Relaxed structures: Li2TlGaSe4

In Li2TlGaSe4, every Se atom was replaced by S or Te. Each began in the structure of Li2TlGaSe4, and the atoms and the lattice relaxed within its symmetry.

Li2TlGaS4 (I-4), relaxed in r2SCAN:
{"group": "I-4", "cell": {"a": 5.656, "c": 10.921}, "sites": [["Ga", "2c", 0, 0.5, 0.25], ["Li", "2a", 0, 0, 0], ["Li", "2d", 0, 0.5, 0.75], ["S", "8g", 0.2272, 0.2526, 0.1339], ["Tl", "2b", 0, 0, 0.5]]}

Li2TlGaS4 (I-4), relaxed in PBEsol:
{"group": "I-4", "cell": {"a": 5.62, "c": 10.873}, "sites": [["Ga", "2c", 0, 0.5, 0.25], ["Li", "2a", 0, 0, 0], ["Li", "2d", 0, 0.5, 0.75], ["S", "8g", 0.2279, 0.2502, 0.1339], ["Tl", "2b", 0, 0, 0.5]]}

Li2TlGaTe4 (I-4), relaxed in PBEsol:
{"group": "I-4", "cell": {"a": 6.365, "c": 12.368}, "sites": [["Ga", "2c", 0, 0.5, 0.25], ["Li", "2a", 0, 0, 0], ["Li", "2d", 0, 0.5, 0.75], ["Te", "8g", 0.2315, 0.2477, 0.1325], ["Tl", "2b", 0, 0, 0.5]]}

Li2TlGaS4 (I-4), held on the lattice of Li2TlGaSe4, relaxed in r2SCAN:
{"group": "I-4", "cell": {"a": 5.943, "c": 11.473}, "sites": [["Ga", "2c", 0, 0.5, 0.25], ["Li", "2a", 0, 0, 0], ["Li", "2d", 0, 0.5, 0.75], ["S", "8g", 0.2277, 0.2713, 0.1343], ["Tl", "2b", 0, 0, 0.5]]}

Li2TlGaS4 (I-4), held on the lattice of Li2TlGaSe4, relaxed in PBEsol:
{"group": "I-4", "cell": {"a": 5.899, "c": 11.428}, "sites": [["Ga", "2c", 0, 0.5, 0.25], ["Li", "2a", 0, 0, 0], ["Li", "2d", 0, 0.5, 0.75], ["S", "8g", 0.2286, 0.269, 0.1342], ["Tl", "2b", 0, 0, 0.5]]}
